Relaxed structures: SbSeI

In SbSeI, one I atom in 12 was replaced by S, Br or Te. All runs used one cell of 36 atoms, in which the atoms and the lattice relaxed.

SbSeI (P21/c), relaxed in rev-vdW-DF2 (VASP):
{"group": "P2_1/c", "cell": {"a": 4.144, "b": 10.507, "c": 8.727, "beta": 90.15}, "sites": [["I", "4e", 0.2505, 0.6727, 0.0163], ["Sb", "4e", 0.251, 0.1289, 0.1215], ["Se", "4e", 0.2492, 0.0488, 0.832]]}

S substituting for I in SbSeI (P21/c), 1 in 12, relaxed in rev-vdW-DF2 (VASP):
36
Lattice="-8.7416 -4.1206 -0.0176 -0.0205 -0.0021 -10.4616 8.7366 -8.2308 0.015" pbc="T T T"
Se -1.486 -9.26 -9.984
Se -1.536 -5.141 -9.951
Se -1.536 -1.047 -9.949
Sb 1.032 -9.269 -9.144
Sb 0.963 -5.138 -9.14
Sb 0.964 -1.043 -9.137
I -4.536 -7.204 -8.672
I 4.214 -7.21 -8.655
I -4.563 -3.087 -8.645
I -0.194 -11.322 -7.036
I -0.183 -7.219 -7.028
I -0.13 -3.083 -6.945
Sb 5.373 -9.268 -6.561
Sb -3.292 -5.139 -6.593
Sb 5.438 -5.148 -6.588
Se 2.905 -5.151 -5.752
Se -5.827 -5.148 -5.761
Se 2.84 -9.254 -5.704
Se -2.894 -7.215 -4.724
Se 5.833 -7.193 -4.695
Se -2.912 -3.094 -4.701
Sb -5.432 -7.204 -3.903
Sb 3.304 -7.181 -3.855
Sb -5.443 -3.111 -3.849
I 0.199 -5.218 -3.488
I 0.202 -0.963 -3.475
S 0.017 -9.265 -3.067
I 4.522 -9.273 -1.789
I -4.244 -5.155 -1.794
I 4.523 -5.135 -1.762
Sb -0.95 -11.105 -1.581
Sb -0.936 -7.418 -1.582
Sb -1.136 -3.087 -1.243
Se 1.496 -11.324 -0.529
Se 1.508 -7.202 -0.526
Se 1.439 -3.091 -0.543

Br substituting for I in SbSeI (P21/c), 1 in 12, relaxed in rev-vdW-DF2 (VASP):
36
Lattice="-8.7156 -4.1443 -0.0159 -0.019 -0.0006 -10.4846 8.6995 -8.255 0.0152" pbc="T T T"
Se -1.488 -9.299 -9.975
Se -1.489 -5.186 -10.002
Se -1.484 -1.01 -10.001
Sb 1.039 -9.305 -9.136
Sb 1.036 -5.174 -9.15
Sb 1.041 -1.031 -9.149
I -4.526 -7.236 -8.684
I 4.179 -7.228 -8.666
I -4.515 -3.104 -8.678
I -0.172 -3.096 -7.076
I -0.173 -11.365 -7.045
I -0.157 -7.234 -7.048
Sb 5.364 -9.294 -6.577
Sb -3.302 -5.181 -6.6
Sb 5.407 -5.164 -6.584
Se -5.83 -5.177 -5.763
Se 2.838 -9.289 -5.728
Se 2.877 -5.157 -5.749
Se -2.897 -7.249 -4.73
Se 5.796 -7.219 -4.708
Se -2.915 -3.111 -4.728
Sb -5.429 -7.24 -3.895
Sb 3.269 -7.211 -3.869
Sb -5.439 -3.113 -3.887
I 0.138 -5.177 -3.458
I 0.141 -1.026 -3.46
Br 0.086 -9.301 -3.266
I 4.49 -9.297 -1.802
I -4.219 -5.176 -1.81
I 4.489 -5.161 -1.786
Sb -1.055 -11.334 -1.388
Sb -1.051 -7.258 -1.386
Sb -1.071 -3.094 -1.365
Se 1.464 -11.359 -0.53
Se 1.468 -7.244 -0.527
Se 1.458 -3.1 -0.53

Te substituting for I in SbSeI (P21/c), 1 in 12, spin-polarized, relaxed in rev-vdW-DF2 (VASP):
36
Lattice="-8.716 -4.1225 0.022 0.0277 -0.0026 -10.4556 8.7402 -8.2957 -0.025" pbc="T T T"
Se -1.439 -9.321 -9.972
Se -1.468 -5.158 -9.921
Se -1.457 -1.055 -9.92
Sb 1.077 -9.308 -9.128
Sb 1.031 -5.163 -9.117
Sb 1.041 -1.045 -9.109
I 4.279 -7.265 -8.681
I -4.454 -7.233 -8.648
I -4.467 -3.092 -8.635
I -0.109 -11.386 -6.999
I -0.131 -7.256 -6.998
I -0.054 -3.11 -6.936
Sb 5.486 -9.321 -6.592
Sb 5.459 -5.186 -6.609
Sb -3.245 -5.149 -6.569
Se 2.947 -9.318 -5.771
Se 2.93 -5.201 -5.772
Se -5.779 -5.166 -5.747
Se -2.861 -7.246 -4.704
Se 5.872 -7.238 -4.716
Se -2.862 -3.091 -4.692
Sb 3.321 -7.267 -3.899
Sb -5.4 -7.244 -3.889
Sb -5.409 -3.099 -3.867
I 0.182 -5.19 -3.417
I 0.189 -1.019 -3.413
Te 0.207 -9.307 -3.344
I 4.536 -9.33 -1.819
I -4.238 -5.162 -1.791
I 4.505 -5.183 -1.801
Sb -1.004 -11.291 -1.468
Sb -1.04 -7.34 -1.474
Sb -1.111 -3.105 -1.267
Se 1.493 -11.363 -0.527
Se 1.461 -7.257 -0.539
Se 1.449 -3.106 -0.505
